Relaxed structures: Sc5C3N

Hydrostatic pressure was applied to Sc5C3N. The atoms and the lattice relaxed at each pressure.

Sc5C3N (P63mc), relaxed in PBEsol (Quantum ESPRESSO):
{"group": "P6_3mc", "cell": {"a": 3.708, "c": 22.927}, "sites": [["C", "2a", 0, 0, 0.0069], ["C", "2a", 0, 0, 0.2463], ["C", "2b", "1/3", "2/3", 0.3643], ["N", "2b", "1/3", "2/3", 0.1392], ["Sc", "2a", 0, 0, 0.1542], ["Sc", "2a", 0, 0, 0.347], ["Sc", "2b", "1/3", "2/3", 0.0493], ["Sc", "2b", "1/3", "2/3", 0.2508], ["Sc", "2b", "1/3", "2/3", 0.455]]}

Sc5C3N (P63mc), at 1.5 GPa, relaxed in PBEsol (Quantum ESPRESSO):
{"group": "P6_3mc", "cell": {"a": 3.694, "c": 22.831}, "sites": [["C", "2a", 0, 0, 0.0069], ["C", "2a", 0, 0, 0.2463], ["C", "2b", "1/3", "2/3", 0.3642], ["N", "2b", "1/3", "2/3", 0.1393], ["Sc", "2a", 0, 0, 0.154], ["Sc", "2a", 0, 0, 0.3471], ["Sc", "2b", "1/3", "2/3", 0.0493], ["Sc", "2b", "1/3", "2/3", 0.2508], ["Sc", "2b", "1/3", "2/3", 0.4551]]}

Sc5C3N (P63mc), at 3 GPa, relaxed in PBEsol (Quantum ESPRESSO):
{"group": "P6_3mc", "cell": {"a": 3.681, "c": 22.738}, "sites": [["C", "2a", 0, 0, 0.0069], ["C", "2a", 0, 0, 0.2463], ["C", "2b", "1/3", "2/3", 0.3641], ["N", "2b", "1/3", "2/3", 0.1395], ["Sc", "2a", 0, 0, 0.1538], ["Sc", "2a", 0, 0, 0.3472], ["Sc", "2b", "1/3", "2/3", 0.0493], ["Sc", "2b", "1/3", "2/3", 0.2508], ["Sc", "2b", "1/3", "2/3", 0.4552]]}

Sc5C3N (P63mc), at 6 GPa, relaxed in PBEsol (Quantum ESPRESSO):
{"group": "P6_3mc", "cell": {"a": 3.655, "c": 22.565}, "sites": [["C", "2a", 0, 0, 0.0068], ["C", "2a", 0, 0, 0.2463], ["C", "2b", "1/3", "2/3", 0.3639], ["N", "2b", "1/3", "2/3", 0.1399], ["Sc", "2a", 0, 0, 0.1534], ["Sc", "2a", 0, 0, 0.3474], ["Sc", "2b", "1/3", "2/3", 0.0492], ["Sc", "2b", "1/3", "2/3", 0.2507], ["Sc", "2b", "1/3", "2/3", 0.4553]]}
